Relaxed structures: ZrIrGa5

In ZrIrGa5, every Zr atom was replaced by Ti, Hf or Ta. Each began in the structure of ZrIrGa5, and the atoms and the lattice relaxed within its symmetry.

TiIrGa5 (P4/mmm), relaxed in LDA (GPAW):
{"group": "P4/mmm", "cell": {"a": 4.128, "c": 6.422}, "sites": [["Ga", "1c", 0.5, 0.5, 0], ["Ga", "4i", 0, 0.5, 0.2833], ["Ir", "1b", 0, 0, 0.5], ["Ti", "1a", 0, 0, 0]]}

TiIrGa5 (P4/mmm), relaxed in BEEF-vdW (VASP):
{"group": "P4/mmm", "cell": {"a": 4.23, "c": 6.588}, "sites": [["Ga", "1c", 0.5, 0.5, 0], ["Ga", "4i", 0, 0.5, 0.284], ["Ir", "1b", 0, 0, 0.5], ["Ti", "1a", 0, 0, 0]]}

TiIrGa5 (P4/mmm), relaxed in r2SCAN+SOC (our DFT code):
{"group": "P4/mmm", "cell": {"a": 4.162, "c": 6.523}, "sites": [["Ga", "1c", 0.5, 0.5, 0], ["Ga", "4i", 0, 0.5, 0.2851], ["Ir", "1b", 0, 0, 0.5], ["Ti", "1a", 0, 0, 0]]}

HfIrGa5 (P4/mmm), relaxed in LDA (GPAW):
{"group": "P4/mmm", "cell": {"a": 4.179, "c": 6.545}, "sites": [["Ga", "1c", 0.5, 0.5, 0], ["Ga", "4i", 0, 0.5, 0.2911], ["Hf", "1a", 0, 0, 0], ["Ir", "1b", 0, 0, 0.5]]}

HfIrGa5 (P4/mmm), relaxed in BEEF-vdW (VASP):
{"group": "P4/mmm", "cell": {"a": 4.295, "c": 6.661}, "sites": [["Ga", "1c", 0.5, 0.5, 0], ["Ga", "4i", 0, 0.5, 0.2913], ["Hf", "1a", 0, 0, 0], ["Ir", "1b", 0, 0, 0.5]]}

HfIrGa5 (P4/mmm), relaxed in r2SCAN+SOC (our DFT code):
{"group": "P4/mmm", "cell": {"a": 4.218, "c": 6.626}, "sites": [["Ga", "1c", 0.5, 0.5, 0], ["Ga", "4i", 0, 0.5, 0.2927], ["Hf", "1a", 0, 0, 0], ["Ir", "1b", 0, 0, 0.5]]}

TaIrGa5 (P4/mmm), unstable to distortion according to a learned potential, relaxed in PBEsol (our DFT code):
{"group": "P4/mmm", "cell": {"a": 4.208, "c": 6.4}, "sites": [["Ga", "1c", 0.5, 0.5, 0], ["Ga", "4i", 0, 0.5, 0.2844], ["Ir", "1b", 0, 0, 0.5], ["Ta", "1a", 0, 0, 0]]}

TaIrGa5 (P4/mmm), unstable to distortion according to a learned potential, relaxed in LDA (GPAW):
{"group": "P4/mmm", "cell": {"a": 4.182, "c": 6.356}, "sites": [["Ga", "1c", 0.5, 0.5, 0], ["Ga", "4i", 0, 0.5, 0.2842], ["Ir", "1b", 0, 0, 0.5], ["Ta", "1a", 0, 0, 0]]}

TaIrGa5 (P4/mmm), unstable to distortion according to a learned potential, relaxed in BEEF-vdW (VASP):
{"group": "P4/mmm", "cell": {"a": 4.282, "c": 6.496}, "sites": [["Ga", "1c", 0.5, 0.5, 0], ["Ga", "4i", 0, 0.5, 0.2843], ["Ir", "1b", 0, 0, 0.5], ["Ta", "1a", 0, 0, 0]]}

TaIrGa5 (P4/mmm), unstable to distortion according to a learned potential, relaxed in r2SCAN+SOC (our DFT code):
{"group": "P4/mmm", "cell": {"a": 4.212, "c": 6.437}, "sites": [["Ga", "1c", 0.5, 0.5, 0], ["Ga", "4i", 0, 0.5, 0.2853], ["Ir", "1b", 0, 0, 0.5], ["Ta", "1a", 0, 0, 0]]}

TaIrGa5 (P4/mmm), unstable to distortion according to a learned potential, relaxed in HSE06 (our DFT code):
{"group": "P4/mmm", "cell": {"a": 4.205, "c": 6.482}, "sites": [["Ga", "1c", 0.5, 0.5, 0], ["Ga", "4i", 0, 0.5, 0.2873], ["Ir", "1b", 0, 0, 0.5], ["Ta", "1a", 0, 0, 0]]}

TaIrGa5 (P4/mmm), held on the lattice of ZrIrGa5, relaxed in r2SCAN (our DFT code):
{"group": "P4/mmm", "cell": {"a": 4.221, "c": 6.684}, "sites": [["Ga", "1c", 0.5, 0.5, 0], ["Ga", "4i", 0, 0.5, 0.2865], ["Ir", "1b", 0, 0, 0.5], ["Ta", "1a", 0, 0, 0]]}

TaIrGa5 (P4/mmm), held on the lattice of ZrIrGa5, relaxed in PBEsol (our DFT code):
{"group": "P4/mmm", "cell": {"a": 4.202, "c": 6.656}, "sites": [["Ga", "1c", 0.5, 0.5, 0], ["Ga", "4i", 0, 0.5, 0.2856], ["Ir", "1b", 0, 0, 0.5], ["Ta", "1a", 0, 0, 0]]}

TaIrGa5 (P4/mmm), held on the lattice of ZrIrGa5, relaxed in LDA (GPAW):
{"group": "P4/mmm", "cell": {"a": 4.172, "c": 6.598}, "sites": [["Ga", "1c", 0.5, 0.5, 0], ["Ga", "4i", 0, 0.5, 0.2854], ["Ir", "1b", 0, 0, 0.5], ["Ta", "1a", 0, 0, 0]]}

TaIrGa5 (P4/mmm), held on the lattice of ZrIrGa5, relaxed in BEEF-vdW (VASP):
{"group": "P4/mmm", "cell": {"a": 4.277, "c": 6.761}, "sites": [["Ga", "1c", 0.5, 0.5, 0], ["Ga", "4i", 0, 0.5, 0.2853], ["Ir", "1b", 0, 0, 0.5], ["Ta", "1a", 0, 0, 0]]}

TaIrGa5 (P4/mmm), held on the lattice of ZrIrGa5, relaxed in r2SCAN+SOC (our DFT code):
{"group": "P4/mmm", "cell": {"a": 4.22, "c": 6.687}, "sites": [["Ga", "1c", 0.5, 0.5, 0], ["Ga", "4i", 0, 0.5, 0.2867], ["Ir", "1b", 0, 0, 0.5], ["Ta", "1a", 0, 0, 0]]}

TaIrGa5 (P4/mmm), held on the lattice of ZrIrGa5, relaxed in HSE06 (our DFT code):
{"group": "P4/mmm", "cell": {"a": 4.226, "c": 6.694}, "sites": [["Ga", "1c", 0.5, 0.5, 0], ["Ga", "4i", 0, 0.5, 0.2889], ["Ir", "1b", 0, 0, 0.5], ["Ta", "1a", 0, 0, 0]]}
